Computed properties of Ba2Mg3CdGe4 (C222)

This crystal was modelled from BaMg2Ge2 (I4/mmm) by replacing 25% of the Mg by Cd in an ordered pattern.

Method
The DFT code relaxed the cell in PBEsol, with the DFT code's soft PAW datasets, plane waves to 420 eV, Gaussian smearing of 0.1 eV. A copy was also relaxed with the hybrid HISS and the machine-learned potential PET-OMat-S.

Computing times, on virtual CPUs of a shared AMD EPYC server
Method | k-points | One run
PBEsol | 5×5×5 | 95 s on 1 CPU
r2SCAN | 5×5×5 | 76 s on 1 CPU
HISS | 5×5×5 | 2.2 min on 6 CPUs
PET-OMat-S | n/a | under 1 s on 1 CPU
One run is the wall time to compute the 10-atom cell from scratch, at fixed geometry with those k-points, plus any analysis of its bands, orbitals and charges, which differs between methods.

HISS tends to make a metal's bands too wide and its moments too large, so a GGA is often nearer to measurement. HISS is a doubly range-separated hybrid on PBE, with exact exchange only at middle range. The density of states is a broadened average over interpolated bands, and can be 20% or more from the value at the Fermi level itself.

Properties
Property | Method and value
Formation energy (eV/atom) | PBEsol gives −0.494, PET-OMat-S gives −0.453
Volume per atom (Å³) | PBEsol gives 24.13, HISS gives 24.52, PET-OMat-S gives 25.29
Bulk modulus (GPa) | PBEsol gives 49, PET-OMat-S gives 41
Density of states within 0.4 eV of E_F (states/eV per atom) | PBEsol gives 0.35, HISS gives 0.18
Shear modulus (GPa) | PBEsol gives 32, PET-OMat-S gives 33
Debye temperature from elasticity (K) | PBEsol gives 286, PET-OMat-S gives 288

It has no band gap in PBEsol. It has none in HISS either.

Stability
At 0 K, PBEsol finds no imaginary vibration at the zone centre. Its PBEsol energy of mixing from BaMg2Ge2 and BaCd2Ge2 in the I4/mmm structure is −9 meV/atom.

Structure
data_Ba2Mg3CdGe4
_symmetry_space_group_name_H-M 'C222'
_symmetry_Int_Tables_number 21
_cell_length_a 6.514
_cell_length_b 11.357
_cell_length_c 6.523
_cell_angle_alpha 90
_cell_angle_beta 90
_cell_angle_gamma 90
loop_
_atom_site_label
_atom_site_fract_x
_atom_site_fract_y
_atom_site_fract_z
Cd1 0 0 0.5
Mg1 0 0.5 0
Mg2 0 0.5 0.5
Mg3 0 0 0
Ge1 0.2548 0.1362 0.2454
Ba1 0.25 0.25 0.7447